Computed properties of W3MoS5Te2Se (Pm)

W3MoS5Te2Se was built from W3MoS5Se3 (Pm; itself made from WS2 by substitution) by replacing 66.7% of the Se by Te in an ordered pattern.

Method
We optimised the atoms and lattice with plane-wave rev-vdW-DF2 in VASP, keeping the symmetry. We then ran the hybrid HSEsol (VASP) and GLLB-SC (GPAW) on the result.

Computing times, on virtual CPUs of a shared server
Method | k-points | One run
rev-vdW-DF2 (VASP) | 5×9×2 | not given
GLLB-SC (GPAW) | 5×9×2 | 4.8 min on 2 CPUs
HSEsol (VASP) | 3×5×1 | not given
One run is the wall time to compute the 12-atom cell from scratch, at fixed geometry with those k-points, plus any analysis of its bands, orbitals and charges, which differs between methods.

The HSEsol k-mesh misses a band edge, which was reached by a step of 0.14 eV along the rev-vdW-DF2 bands. Spin-orbit coupling is left out of the properties listed below, though the crystal holds Te and W. The formation energy's elemental references include the S8 molecule.

Structure
The crystal is monoclinic (Pm). Its primitive cell in extended XYZ format, in Å:
12
Lattice="-5.628 0 0.0516 0 3.2765 0 0.1275 0 -13.2706" pbc="T T T"
S -0.784 1.638 -11.603
S -4.723 1.638 -1.775
S -0.755 1.638 -8.496
S -1.93 0 -4.811
S -3.596 0 -11.516
Se -4.747 1.638 -5.023
Te -1.914 0 -1.362
Te -3.555 0 -8.061
Mo -3.817 0 -3.303
W -4.549 1.638 -10.004
W -0.962 1.638 -3.329
W -1.672 0 -10.033

Properties
Property | Method and value
Band gap (eV) | rev-vdW-DF2 gives 0.85, HSEsol gives 1.37, GLLB-SC gives 1.41
Formation energy (eV/atom) | rev-vdW-DF2 gives −0.694
Volume per atom (Å³) | rev-vdW-DF2 gives 20.39
Harmonic-mean hole mass (m_e) | GLLB-SC gives 1.00

In rev-vdW-DF2 the gap is indirect.

Stability
Its rev-vdW-DF2 energy of mixing from W3MoS5Se3 and W3MoS5Te3 in the Pm structure is +5 meV/atom.